Computed properties of VMnZn (I4mm)

This crystal was derived from CrMnAl (I4mm) by replacing Cr by V, then replacing Al by Zn.

Structure relaxed by r2SCAN in our DFT code. Also run on that structure: RPA@r2SCAN (VASP). Relaxed separately: the hybrid HSE06 (our DFT code) and PBEsol (our DFT code).

Computing times, on virtual CPUs of a shared AMD EPYC server
Method | k-points | One run
r2SCAN (our DFT code) | 12×12×12 | 54 s on 1 CPU
PBEsol (our DFT code) | 12×12×12 | 31 s on 1 CPU
LAK (VASP) | 12×12×12 | not given
SCAN+rVV10 (VASP) | 12×12×12 | not given
HSE06 (our DFT code) | 10×10×10 | 71 s on 4 CPUs
RPA@r2SCAN (VASP) | n/a | not given
One run is the wall time to compute the 3-atom cell from scratch, at fixed geometry with those k-points, plus any analysis of its bands, orbitals and charges, which differs between methods. The RPA's time for a cell covers about twenty starts of its program, on the primitive cell and several k-meshes, which count as one run.

The properties listed below are for a state with no moment on Mn. The formation energy's elemental references include antiferromagnetic fcc Mn. The RPA's numerical error is about 5 meV per atom in a crystal with a clear gap and 15 in one without, or at times three times that, so it doesn't resolve smaller differences. Its formation energies count from magnetic elements whose own energies can be 0.1 to 0.2 eV per atom off. The Fermi velocity is from interpolated bands, which at times puts it 10 to 20% too low. HSE06 tends to make a metal's bands too wide and its moments too large, so a GGA is often nearer to measurement. The density of states is a broadened average over interpolated bands, and can be 20% or more from the value at the Fermi level itself.

Property | r2SCAN | HSE06 | PBEsol | RPA@r2SCAN
Formation energy (eV/atom) | 0.041 | 0.485 | −0.080 | −0.068
Volume per atom (Å³) | 12.43 | 12.52 | 12.24 | n/a
Bulk modulus (GPa) | n/a | 174 | 184 | n/a
Density of states at E_F (states/eV per atom) | 0.53 | 0.22 | 0.58 | n/a
Shear modulus (GPa) | n/a | 107 | 81 | n/a
Debye temperature from elasticity (K) | n/a | 535 | 467 | n/a
Highest phonon at Γ (cm⁻¹) | 321 | 349 | 317 | n/a
Mean Fermi velocity (10⁵ m/s) | 1.6 | 2.9 | 1.5 | n/a

It has no band gap in r2SCAN, and the states at the Fermi level are mainly V d and Mn d. It has none in HSE06 either.

At 0 K, r2SCAN finds no imaginary vibration at the zone centre. In r2SCAN it is unstable against its elements.

The crystal is tetragonal (I4mm). Its primitive cell in POSCAR format:
VMnZn
1.0
0 -2.9662 0
-2.9662 0 0
1.4831 -1.4831 -4.2379
Zn V Mn
1 1 1
Direct
0.6848 0.3152 0.6305
0.9945 0.0055 0.011
0.3654 0.6346 0.2693